Relaxed structures: BaTaTe3

Hydrostatic pressure was applied to BaTaTe3. The atoms and the lattice relaxed at each pressure.

BaTaTe3 (P63/mmc), at 1.5 GPa, relaxed in PBEsol (GPAW):
{"group": "P6_3/mmc", "cell": {"a": 7.566, "c": 6.033}, "sites": [["Ba", "2d", "1/3", "2/3", 0.75], ["Ta", "2a", 0, 0, 0], ["Te", "6h", 0.1789, 0.3578, 0.25]]}

BaTaTe3 (P63/mmc), at 3 GPa, relaxed in PBEsol (GPAW):
{"group": "P6_3/mmc", "cell": {"a": 7.495, "c": 5.987}, "sites": [["Ba", "2d", "1/3", "2/3", 0.75], ["Ta", "2a", 0, 0, 0], ["Te", "6h", 0.1801, 0.3602, 0.25]]}

BaTaTe3 (P63/mmc), at 4.5 GPa, relaxed in PBEsol (GPAW):
{"group": "P6_3/mmc", "cell": {"a": 7.432, "c": 5.945}, "sites": [["Ba", "2d", "1/3", "2/3", 0.75], ["Ta", "2a", 0, 0, 0], ["Te", "6h", 0.1812, 0.3623, 0.25]]}
